Relaxed structures: ScAl5N6

In ScAl5N6, one N atom in 18 (site 2 of 2) was replaced by C, P or S. All runs used one cell of 36 atoms, in which the atoms and the lattice relaxed.

ScAl5N6 (C2/m), relaxed in r2SCAN (VASP):
{"group": "C2/m", "cell": {"a": 5.055, "b": 8.772, "c": 5.051, "beta": 109.36}, "sites": [["Al", "2a", 0, 0, 0], ["Al", "4g", 0, 0.3313, 0], ["Al", "4h", 0, 0.1672, 0.5], ["N", "4i", 0.2396, 0, 0.7616], ["N", "8j", 0.2403, 0.1739, 0.2443], ["Sc", "2d", 0, 0.5, 0.5]]}

C substituting for N (site 2 of 2) in ScAl5N6 (C2/m), 1 in 18, spin-polarized, relaxed in r2SCAN (VASP):
36
Lattice="0.0014 -2.0711 -6.2164 -6.2164 -2.0711 0.0014 0.003 8.2755 0.003" pbc="T T T"
Sc -4.141 -2.079 -6.214
N -0.073 0.013 -6.2
N -4.131 0.082 -6.204
N -6.207 2.046 -6.151
Al -0.002 6.201 -6.205
N -6.133 -0.036 -4.156
Al -6.204 2.056 -4.16
N -6.192 4.168 -4.22
Al -6.206 -2.065 -4.145
N -4.149 -2.078 -4.06
Al -2.065 -2.013 -4.138
N -2.074 -0.074 -4.146
Al -4.16 0.009 -4.13
N -4.233 2.067 -4.128
Sc -2.075 2.068 -4.148
Al -4.143 4.119 -4.137
C -2.069 4.203 -4.142
Al -6.213 -0.003 -2.068
N -4.128 0.013 -2.145
Al -2.074 0.007 -2.062
N -0.004 0.091 -2.076
Al -4.145 2.065 -2.067
Sc -6.212 4.129 -2.067
N -4.079 4.117 -2.063
Al -2.089 4.127 -2.06
Al -4.132 6.201 -2.075
N -6.193 1.97 -2.048
N -2.085 2.035 -1.989
N -2.149 6.239 -2.049
N -2.056 4.138 -0.089
N -1.989 -0.007 -0.005
Al -6.212 2.065 0
Al -2.059 2.08 -0.016
Al -4.154 4.135 -0.009
N -4.168 6.114 -0.022
Al -2.066 6.19 0.001

C substituting for N (site 2 of 2) in ScAl5N6 (C2/m), 1 in 18, spin-polarized, relaxed in PBEsol (VASP) (doubtful):
36
Lattice="-0.0103 -2.0782 -6.2176 -6.2176 -2.0782 -0.0103 0.0084 8.2876 0.0084" pbc="T T T"
Sc -4.152 -2.084 -6.221
Al -0.018 -2.079 -6.211
Al -6.222 -0.013 -6.222
N -0.079 0.009 -6.205
N -4.146 0.073 -6.215
N -6.22 2.044 -6.158
Al -6.219 -2.08 -4.156
N -6.144 -0.04 -4.164
Al -6.217 2.056 -4.157
Sc -2.082 2.07 -4.151
Al -4.144 4.123 -4.151
N -6.182 4.168 -4.222
N -4.168 -2.076 -4.074
Al -2.073 -2.058 -4.142
N -2.077 -0.093 -4.146
Al -4.16 -0.003 -4.139
N -4.236 2.059 -4.135
C -2.075 4.216 -4.144
Al -4.142 -2.079 -2.087
Al -6.217 -0.009 -2.079
N -4.135 0.009 -2.148
Al -2.076 -0.001 -2.071
N -0.004 0.084 -2.074
N -6.194 1.976 -2.056
Al -4.143 2.065 -2.074
N -4.078 4.123 -2.071
Al -2.078 4.134 -2.068
Sc 0.001 6.213 -2.068
N -2.085 2.038 -1.995
N -2.143 6.246 -2.034
N -2.055 4.137 -0.087
N -1.995 0.002 -0.02
Al -2.059 2.075 -0.011
Al -4.144 4.138 -0.006
N -4.165 6.126 -0.027
Al -2.071 6.201 0.004

P substituting for N (site 2 of 2) in ScAl5N6 (C2/m), 1 in 18, relaxed in r2SCAN (VASP):
36
Lattice="0.0103 -2.1113 -6.275 -6.275 -2.1113 0.0103 -0.0082 8.4698 -0.0082" pbc="T T T"
Al -0.013 -2.103 -6.272
N -4.16 0.095 -6.255
N -0.059 0.051 -6.267
Sc -4.154 -2.126 -6.25
N -6.252 2.093 -6.223
N -6.248 4.38 -4.27
Al -6.21 -2.066 -4.168
Al -2.068 -1.893 -4.163
N -6.182 -0.03 -4.195
Al -4.199 -0.016 -4.159
N -2.091 -0.039 -4.187
Al -6.133 1.954 -4.216
Sc -2.098 2.018 -4.193
N -4.266 2.119 -4.172
Al -4.352 4.185 -4.194
P -2.089 4.39 -4.184
N -4.203 -2.043 -4.089
N -4.172 0.051 -2.154
Al -4.177 -2.103 -2.108
Al -6.24 0 -2.05
N 0.003 0.108 -2.092
N -6.241 2.012 -2.05
Al -4.2 2.098 -2.058
N -4.138 4.204 -2.072
Sc -0.019 6.33 -2.114
N -2.185 6.491 -2.068
Al -2.083 0.045 -2.03
N -2.11 2.081 -2.002
Al -2.131 4.066 -1.953
Al -2.11 6.296 -0.172
N -2.087 4.23 -0.086
N -2.004 0.069 -0.023
Al -6.248 2.098 -0.01
Al -2.074 2.095 -0.019
Al -4.227 4.232 -0.037
N -4.239 6.259 -0.048

P substituting for N (site 2 of 2) in ScAl5N6 (C2/m), 1 in 18, relaxed in PBEsol (VASP):
36
Lattice="0.0084 -2.1079 -6.2817 -6.2817 -2.1079 0.0084 -0.007 8.4524 -0.007" pbc="T T T"
Sc -4.165 -2.121 -6.261
N -0.059 0.042 -6.273
N -4.165 0.089 -6.261
N -6.259 2.092 -6.233
N -6.261 4.347 -4.27
Al -6.224 -2.066 -4.176
Al -2.073 -1.895 -4.17
N -6.194 -0.031 -4.198
Al -4.207 -0.013 -4.166
N -2.092 -0.039 -4.189
Al -6.139 1.976 -4.215
Sc -2.098 2.012 -4.194
N -4.261 2.109 -4.176
Al -4.356 4.191 -4.199
P -2.094 4.372 -4.191
N -4.21 -2.053 -4.102
N -4.176 0.042 -2.156
Al -4.186 -2.105 -2.111
Al -6.253 0 -2.059
N 0 0.098 -2.097
N -6.248 2.016 -2.054
Al -4.198 2.099 -2.063
N -4.145 4.2 -2.074
Sc -0.014 6.318 -2.11
N -2.181 6.455 -2.076
Al -2.088 0.042 -2.039
N -2.11 2.077 -2.009
Al -2.126 4.083 -1.954
Al -2.11 6.299 -0.171
N -2.088 4.216 -0.076
Al -0.023 0.003 -0.001
N -2.014 0.055 -0.025
Al -6.256 2.099 -0.004
Al -2.078 2.095 -0.022
Al -4.223 4.226 -0.03
N -4.24 6.252 -0.046

S substituting for N (site 2 of 2) in ScAl5N6 (C2/m), 1 in 18, spin-polarized, relaxed in r2SCAN (VASP):
36
Lattice="0.009 -2.0907 -6.2664 -6.2664 -2.0907 0.009 -0.014 8.4049 -0.014" pbc="T T T"
Sc -4.168 -2.09 -6.259
Al -6.247 0.014 -6.26
N -0.081 0.047 -6.252
N -4.159 0.119 -6.251
N -0.001 4.184 -6.197
N -0.018 6.387 -4.287
Al -6.217 -2.05 -4.175
Al -2.067 -1.892 -4.159
N -2.096 -0.06 -4.187
N -6.164 -0.008 -4.19
Al -4.195 -0.011 -4.158
Al -6.102 1.997 -4.198
Sc -2.088 1.984 -4.179
N -4.244 2.143 -4.163
Al -4.38 4.204 -4.194
S -2.095 4.337 -4.187
N -4.196 -2.084 -4.085
N -4.16 0.047 -2.173
Al -4.175 -2.092 -2.108
Al -6.244 0.009 -2.06
N 0 0.111 -2.091
N -6.266 2 -2.082
Al -4.178 2.104 -2.072
N -4.105 4.184 -2.093
Sc -0.013 6.291 -2.105
N -2.195 6.387 -2.11
Al -2.092 0.04 -2.042
N -2.107 2.083 -1.99
Al -2.116 4.088 -1.927
Al -2.111 6.294 -0.205
N -2.081 4.234 -0.069
N -2.002 0.007 -0.021
Al -0.026 -0.002 -0.001
Al -2.075 2.079 -0.02
Al -4.201 4.212 -0.018
N -4.211 6.21 -0.027

S substituting for N (site 2 of 2) in ScAl5N6 (C2/m), 1 in 18, spin-polarized, relaxed in PBEsol (VASP):
36
Lattice="0.0078 -2.0898 -6.2689 -6.2689 -2.0898 0.0078 -0.0134 8.3994 -0.0134" pbc="T T T"
Sc -4.172 -2.09 -6.264
Al -6.25 0.015 -6.26
N -0.078 0.042 -6.254
N -4.162 0.113 -6.254
N -0.003 4.183 -6.202
N -0.023 6.369 -4.284
Al -6.223 -2.051 -4.179
Al -2.073 -1.895 -4.165
N -2.094 -0.056 -4.187
N -6.172 -0.006 -4.189
Al -4.196 -0.007 -4.162
Al -6.105 2.012 -4.196
Sc -2.085 1.98 -4.177
N -4.236 2.138 -4.166
Al -4.381 4.204 -4.196
S -2.1 4.326 -4.192
N -4.196 -2.086 -4.093
N -4.162 0.042 -2.171
Al -4.182 -2.094 -2.109
Al -6.25 0.01 -2.065
N -0.002 0.103 -2.094
N -6.269 2.006 -2.085
Al -4.176 2.105 -2.073
N -4.11 4.183 -2.095
Sc -0.012 6.287 -2.104
N -2.192 6.369 -2.116
Al -2.094 0.039 -2.047
N -2.105 2.083 -1.995
Al -2.112 4.102 -1.929
Al -2.112 6.294 -0.204
N -2.081 4.227 -0.059
N -2.008 0.004 -0.019
Al -0.025 -0.004 -0.005
Al -2.078 2.082 -0.02
Al -4.199 4.209 -0.014
N -4.211 6.21 -0.027
